Triclinic Al2Ga4PN5 from first principles

Al2Ga4PN5 was built from GaP (F-43m) by replacing 83.3% of the P by N in an ordered pattern, then replacing 33.3% of the Ga by Al in an ordered pattern.

Method
The geometry is from PBEsol (VASP, 520 eV cutoff). Single-point runs followed with the hybrid HSE06@PBE (GPAW). Values from the machine-learned potential SevenNet-l3i5 follow a separate relaxation.

Computing times, on virtual CPUs of a shared server
Method | k-points | One run
PBEsol (VASP) | 6×5×6 | not given
r2SCAN (GPAW) | 6×5×6 | 9.7 min on 8 CPUs
HSE06@PBE (GPAW) | 3×3×3 | 2 min on 2 CPUs
SevenNet-l3i5 | n/a | 1 s on 1 CPU
One run is the wall time to compute the 12-atom cell from scratch, at fixed geometry with those k-points, plus any analysis of its bands, orbitals and charges, which differs between methods.

The formation energy's elemental references include orthorhombic P.

Structure
The crystal is triclinic (P1). Its primitive cell in extended XYZ format, in Å:
12
Lattice="2.2864 2.3182 4.6288 -4.6073 -2.3145 2.3297 4.5976 -2.3214 2.3036" pbc="T T T"
N 1.117 -3.439 3.438
N -1.137 -1.14 3.507
N 3.468 -1.15 3.484
N 1.133 -1.215 5.788
N 1.116 1.191 3.46
P 3.45 1.135 5.782
Ga -0.128 -4.52 4.524
Ga -2.201 -2.18 4.806
Ga 2.308 -2.311 4.608
Ga -0.004 0.026 4.634
Al 2.108 -0.128 7.072
Al 0.124 -2.49 6.793

Al has 3 N at 1.87 to 1.94 and 1 P at 2.25 to 2.26 Å.

Stability
At 0 K, SevenNet-l3i5 finds no imaginary vibration at the zone centre. Its PBEsol energy of mixing from Ga6PN5 and Al6PN5 in the Cm structure is +16 meV/atom.

Properties
Band gap (eV): PBEsol gives 1.35, HSE06@PBE gives 2.47
Formation energy (eV/atom): PBEsol gives −0.690, SevenNet-l3i5 gives −0.586
Volume per atom (Å³): PBEsol gives 12.36, SevenNet-l3i5 gives 12.55
Bulk modulus (GPa): SevenNet-l3i5 gives 141
Harmonic-mean electron mass (m_e): PBEsol gives 0.179

In PBEsol the gap is nearly direct in this ordered cell; the valence edge is mainly N p and P p; the conduction edge is mainly N s and Ga s.